Relaxed structures: MgZnTe2

In MgZnTe2, one Zn atom in 8 was replaced by Ga or Cd. All runs used one cell of 32 atoms, in which the atoms and the lattice relaxed.

Ga substituting for Zn in MgZnTe2 (P-4m2), 1 in 8, spin-polarized, relaxed in PBEsol (VASP):
{"group": "I-42m", "cell": {"a": 12.516, "c": 12.657}, "sites": [["Ga", "2a", 0, 0, 0], ["Mg", "16j", 0.0004, 0.2519, 0.7489], ["Te", "8i", 0.1235, 0.1235, 0.6177], ["Te", "8i", 0.1312, 0.1312, 0.121], ["Te", "16j", 0.1247, 0.3749, 0.884], ["Zn", "2b", 0, 0, 0.5], ["Zn", "4c", 0, 0.5, 0], ["Zn", "8i", 0.2468, 0.2468, 0.4997]]}

Cd substituting for Zn in MgZnTe2 (P-4m2), 1 in 8, relaxed in PBEsol (VASP):
{"group": "I-42m", "cell": {"a": 12.508, "c": 12.677}, "sites": [["Cd", "2a", 0, 0, 0], ["Mg", "16j", 0.0004, 0.2522, 0.7486], ["Te", "8i", 0.1235, 0.1235, 0.6175], ["Te", "8i", 0.1322, 0.1322, 0.123], ["Te", "16j", 0.1246, 0.3748, 0.8843], ["Zn", "2b", 0, 0, 0.5], ["Zn", "4c", 0, 0.5, 0], ["Zn", "8i", 0.2471, 0.2471, 0.5001]]}
